Relaxed structures: YScAl2N4

In YScAl2N4, every Al atom was replaced by B, Ga or In. Each began in the structure of YScAl2N4, and the atoms and the lattice relaxed within its symmetry.

YScAl2N4 (Cm), unstable to distortion according to a learned potential, relaxed in LDA (CP2K):
{"group": "Cm", "cell": {"a": 10.172, "b": 3.051, "c": 5.487, "beta": 98.15}, "sites": [["Al", "2a", 0.0009, 0.5, 0.5132], ["Al", "2a", 0.2613, 0.5, 0.2807], ["N", "2a", 0.1204, 0.5, 0.8324], ["N", "2a", 0.1313, 0, 0.3783], ["N", "2a", 0.3586, 0, 0.1464], ["N", "2a", 0.3799, 0.5, 0.5981], ["Sc", "2a", 0.2474, 0, 0.7368], ["Y", "2a", 0.0002, 0, 0.0141]]}

YScB2N4 (Cm), unstable to distortion according to a learned potential, relaxed in PBE (VASP):
{"group": "Cm", "cell": {"a": 12.188, "b": 2.865, "c": 6.535, "beta": 118.43}, "sites": [["B", "2a", 0.0385, 0.5, 0.3943], ["B", "2a", 0.2378, 0, 0.5678], ["N", "2a", 0.1031, 0, 0.4689], ["N", "2a", 0.1221, 0.5, 0.0265], ["N", "2a", 0.3017, 0.5, 0.6013], ["N", "2a", 0.4116, 0, 0.2126], ["Sc", "2a", 0.2987, 0.5, 0.2495], ["Y", "2a", 0.4865, 0.5, 0.9792]]}

YScB2N4 (Cm), unstable to distortion according to a learned potential, relaxed in LDA (CP2K):
{"group": "Cm", "cell": {"a": 12.022, "b": 2.823, "c": 6.119, "beta": 117.19}, "sites": [["B", "2a", 0.2636, 0.5, 0.4247], ["B", "2a", 0.4617, 0, 0.5972], ["N", "2a", 0.0871, 0.5, 0.7886], ["N", "2a", 0.2011, 0, 0.3943], ["N", "2a", 0.3761, 0, 0.9878], ["N", "2a", 0.3981, 0.5, 0.5252], ["Sc", "2a", 0.202, 0, 0.757], ["Y", "2a", 0.0102, 0, 0.0251]]}

YScGa2N4 (Cm), unstable to distortion according to a learned potential, relaxed in r2SCAN (VASP):
{"group": "Cm", "cell": {"a": 10.464, "b": 3.124, "c": 5.715, "beta": 95.47}, "sites": [["Ga", "2a", 0.0075, 0.5, 0.5362], ["Ga", "2a", 0.2647, 0.5, 0.2789], ["N", "2a", 0.1188, 0.5, 0.8345], ["N", "2a", 0.1299, 0, 0.379], ["N", "2a", 0.3497, 0, 0.1119], ["N", "2a", 0.3791, 0.5, 0.5936], ["Sc", "2a", 0.2475, 0, 0.7367], ["Y", "2a", 0.0029, 0, 0.0292]]}

YScGa2N4 (Cm), unstable to distortion according to a learned potential, relaxed in LDA (CP2K):
{"group": "Cm", "cell": {"a": 10.345, "b": 3.098, "c": 5.602, "beta": 95.78}, "sites": [["Ga", "2a", 0.0063, 0.5, 0.5349], ["Ga", "2a", 0.2626, 0.5, 0.2744], ["N", "2a", 0.1207, 0.5, 0.8381], ["N", "2a", 0.1305, 0, 0.3792], ["N", "2a", 0.3512, 0, 0.1122], ["N", "2a", 0.3786, 0.5, 0.5975], ["Sc", "2a", 0.2479, 0, 0.7356], ["Y", "2a", 0.0022, 0, 0.0282]]}

YScIn2N4 (Cm), relaxed in LDA (CP2K):
{"group": "Cm", "cell": {"a": 10.859, "b": 3.29, "c": 5.626, "beta": 99.1}, "sites": [["In", "2a", 0.001, 0.5, 0.4942], ["In", "2a", 0.248, 0, 0.7521], ["N", "2a", 0.1281, 0.5, 0.882], ["N", "2a", 0.1313, 0, 0.3717], ["N", "2a", 0.3685, 0, 0.1319], ["N", "2a", 0.3733, 0.5, 0.6128], ["Sc", "2a", 0.2515, 0.5, 0.26], ["Y", "2a", 0.4983, 0.5, 0.9952]]}

YScGa2N4 (Cm), held on the lattice of YScAl2N4, relaxed in r2SCAN (VASP):
{"group": "Cm", "cell": {"a": 10.281, "b": 3.075, "c": 5.612, "beta": 97.56}, "sites": [["Ga", "2a", 0.0042, 0.5, 0.5239], ["Ga", "2a", 0.2621, 0.5, 0.2757], ["N", "2a", 0.1216, 0.5, 0.8383], ["N", "2a", 0.1293, 0, 0.3795], ["N", "2a", 0.354, 0, 0.126], ["N", "2a", 0.3791, 0.5, 0.5999], ["Sc", "2a", 0.2475, 0, 0.7357], ["Y", "2a", 0.0022, 0, 0.021]]}

YScGa2N4 (Cm), held on the lattice of YScAl2N4, relaxed in PBE (VASP):
{"group": "Cm", "cell": {"a": 10.334, "b": 3.093, "c": 5.632, "beta": 97.44}, "sites": [["Ga", "2a", 0.004, 0.5, 0.5256], ["Ga", "2a", 0.2618, 0.5, 0.2735], ["N", "2a", 0.1221, 0.5, 0.8401], ["N", "2a", 0.1295, 0, 0.3794], ["N", "2a", 0.3543, 0, 0.1228], ["N", "2a", 0.3785, 0.5, 0.6013], ["Sc", "2a", 0.2474, 0, 0.7352], ["Y", "2a", 0.0024, 0, 0.0222]]}

YScGa2N4 (Cm), held on the lattice of YScAl2N4, relaxed in LDA (CP2K):
{"group": "Cm", "cell": {"a": 10.172, "b": 3.052, "c": 5.486, "beta": 98.17}, "sites": [["Ga", "2a", 0.0023, 0.5, 0.5201], ["Ga", "2a", 0.2591, 0.5, 0.2681], ["N", "2a", 0.1246, 0.5, 0.8448], ["N", "2a", 0.1293, 0, 0.3808], ["N", "2a", 0.3568, 0, 0.1293], ["N", "2a", 0.3781, 0.5, 0.6037], ["Sc", "2a", 0.2481, 0, 0.7343], ["Y", "2a", 0.0017, 0, 0.0188]]}
